Relaxed structures: SnGe2SiO8

A uniaxial stress strained SnGe2SiO8 along [010]. Positive strain is tensile. Indices refer to the conventional cell of the ordered crystal (Cmmm). The atoms and the rest of the lattice relaxed, so that the only stress is the imposed one.

SnGe2SiO8 (Cmmm), -1.6% uniaxial strain along [010], relaxed in r2SCAN (VASP):
{"group": "Cmmm", "cell": {"a": 6.209, "b": 6.235, "c": 5.877}, "sites": [["Ge", "4k", 0, 0, 0.2612], ["O", "4i", 0, 0.181, 0], ["O", "4j", 0, 0.2043, 0.5], ["O", "8o", 0.1954, 0.5, 0.2775], ["Si", "2c", 0, 0.5, 0.5], ["Sn", "2b", 0, 0.5, 0]]}

SnGe2SiO8 (Cmmm), -1.6% uniaxial strain along [010], relaxed in PBEsol (VASP):
{"group": "Cmmm", "cell": {"a": 6.223, "b": 6.245, "c": 5.897}, "sites": [["Ge", "4k", 0, 0, 0.2613], ["O", "4i", 0, 0.1808, 0], ["O", "4j", 0, 0.2042, 0.5], ["O", "8o", 0.1952, 0.5, 0.2775], ["Si", "2c", 0, 0.5, 0.5], ["Sn", "2b", 0, 0.5, 0]]}

SnGe2SiO8 (Cmmm), -0.8% uniaxial strain along [010], relaxed in r2SCAN (VASP):
{"group": "Cmmm", "cell": {"a": 6.213, "b": 6.286, "c": 5.862}, "sites": [["Ge", "4k", 0, 0, 0.2612], ["O", "4i", 0, 0.1811, 0], ["O", "4j", 0, 0.2037, 0.5], ["O", "8o", 0.1951, 0.5, 0.2776], ["Si", "2c", 0, 0.5, 0.5], ["Sn", "2b", 0, 0.5, 0]]}

SnGe2SiO8 (Cmmm), -0.8% uniaxial strain along [010], relaxed in PBEsol (VASP):
{"group": "Cmmm", "cell": {"a": 6.229, "b": 6.296, "c": 5.881}, "sites": [["Ge", "4k", 0, 0, 0.2612], ["O", "4i", 0, 0.1808, 0], ["O", "4j", 0, 0.2036, 0.5], ["O", "8o", 0.1949, 0.5, 0.2777], ["Si", "2c", 0, 0.5, 0.5], ["Sn", "2b", 0, 0.5, 0]]}

SnGe2SiO8 (Cmmm), +0.8% uniaxial strain along [010], relaxed in r2SCAN (VASP):
{"group": "Cmmm", "cell": {"a": 6.223, "b": 6.387, "c": 5.833}, "sites": [["Ge", "4k", 0, 0, 0.261], ["O", "4i", 0, 0.181, 0], ["O", "4j", 0, 0.2023, 0.5], ["O", "8o", 0.1945, 0.5, 0.278], ["Si", "2c", 0, 0.5, 0.5], ["Sn", "2b", 0, 0.5, 0]]}

SnGe2SiO8 (Cmmm), +0.8% uniaxial strain along [010], relaxed in PBEsol (VASP):
{"group": "Cmmm", "cell": {"a": 6.242, "b": 6.397, "c": 5.851}, "sites": [["Ge", "4k", 0, 0, 0.261], ["O", "4i", 0, 0.1808, 0], ["O", "4j", 0, 0.2023, 0.5], ["O", "8o", 0.1942, 0.5, 0.278], ["Si", "2c", 0, 0.5, 0.5], ["Sn", "2b", 0, 0.5, 0]]}

SnGe2SiO8 (Cmmm), +1.6% uniaxial strain along [010], relaxed in r2SCAN (VASP):
{"group": "Cmmm", "cell": {"a": 6.229, "b": 6.438, "c": 5.82}, "sites": [["Ge", "4k", 0, 0, 0.2609], ["O", "4i", 0, 0.1809, 0], ["O", "4j", 0, 0.2015, 0.5], ["O", "8o", 0.1941, 0.5, 0.2782], ["Si", "2c", 0, 0.5, 0.5], ["Sn", "2b", 0, 0.5, 0]]}

SnGe2SiO8 (Cmmm), +1.6% uniaxial strain along [010], relaxed in PBEsol (VASP):
{"group": "Cmmm", "cell": {"a": 6.249, "b": 6.448, "c": 5.837}, "sites": [["Ge", "4k", 0, 0, 0.2609], ["O", "4i", 0, 0.1807, 0], ["O", "4j", 0, 0.2015, 0.5], ["O", "8o", 0.1939, 0.5, 0.2782], ["Si", "2c", 0, 0.5, 0.5], ["Sn", "2b", 0, 0.5, 0]]}

SnGe2SiO8 (Cmmm), +1.6% uniaxial strain along [010], other dimensions held, relaxed in r2SCAN (VASP):
{"group": "Cmmm", "cell": {"a": 6.219, "b": 6.438, "c": 5.847}, "sites": [["Ge", "4k", 0, 0, 0.2611], ["O", "4i", 0, 0.1809, 0], ["O", "4j", 0, 0.2015, 0.5], ["O", "8o", 0.1941, 0.5, 0.2782], ["Si", "2c", 0, 0.5, 0.5], ["Sn", "2b", 0, 0.5, 0]]}

SnGe2SiO8 (Cmmm), +1.6% uniaxial strain along [010], other dimensions held, relaxed in PBEsol (VASP):
{"group": "Cmmm", "cell": {"a": 6.236, "b": 6.448, "c": 5.866}, "sites": [["Ge", "4k", 0, 0, 0.2611], ["O", "4i", 0, 0.1806, 0], ["O", "4j", 0, 0.2016, 0.5], ["O", "8o", 0.1938, 0.5, 0.2782], ["Si", "2c", 0, 0.5, 0.5], ["Sn", "2b", 0, 0.5, 0]]}
